Computed properties of La2Y2Mg2AlGa (P4mm)

La2Y2Mg2AlGa was built from LaYAgAl (P4mm) by replacing Ag by Mg, then making a 1 + 1 superlattice of Al and Ga (110) planes (on the ordered crystal's own axes).

The geometry is from r2SCAN (VASP, 450 eV cutoff) under symmetry constraints. Single-point runs followed with the hybrid HSE06 (VASP). Values from PBEsol (VASP) and the machine-learned potential PET-OMat-S follow a separate relaxation.

Computing times, on virtual CPUs of a shared Intel Xeon server
Method | k-points | One run
r2SCAN (VASP) | 7×7×5 | not given
r2SCAN (GPAW) | 7×7×5 | 17 min on 8 CPUs
PBEsol (VASP) | 7×7×5 | not given
TASK (VASP) | 7×7×5 | not given
revTPSS (VASP) | 7×7×5 | not given
HSE06 (VASP) | 6×6×6 | not given
PET-OMat-S | n/a | under 1 s on 1 CPU
One run is the wall time to compute the 8-atom cell from scratch, at fixed geometry with those k-points, plus any analysis of its bands, orbitals and charges, which differs between methods. HSE06 (VASP) takes its exact exchange from every second k-point along each axis.

HSE06 tends to make a metal's bands too wide and its moments too large, so a GGA is often nearer to measurement. The density of states is a broadened average over interpolated bands, and can be 20% or more from the value at the Fermi level itself. The k-mesh alone can make changes of about 3% in the density of states, so its trend here is hardly resolved.

Tetragonal, P4mm (No. 99), with a = 5.314 Å, c = 7.718 Å
Ga 1b (1/2, 1/2, 0.735)
Al 1a (0, 0, 0.738)
Y 2c (0, 1/2, 0.527)
Mg 1b (1/2, 1/2, 0.281), 1a (0, 0, 0.282)
La 2c (0, 1/2, 0.991)

Property | Method and value
Formation energy (eV/atom) | r2SCAN gives −0.343, PBEsol gives −0.296, PET-OMat-S gives −0.301
Volume per atom (Å³) | r2SCAN gives 27.25, PBEsol gives 26.12, PET-OMat-S gives 27.16
Bulk modulus (GPa) | PET-OMat-S gives 42
Density of states within 0.4 eV of E_F (states/eV per atom) | r2SCAN gives 0.70, HSE06 gives 0.54, PBEsol gives 0.80

It has no band gap in r2SCAN, and the states at the Fermi level are mainly Y d and La d. It has none in HSE06 either.

At 0 K, PET-OMat-S finds no imaginary vibration in a supercell of 64 atoms.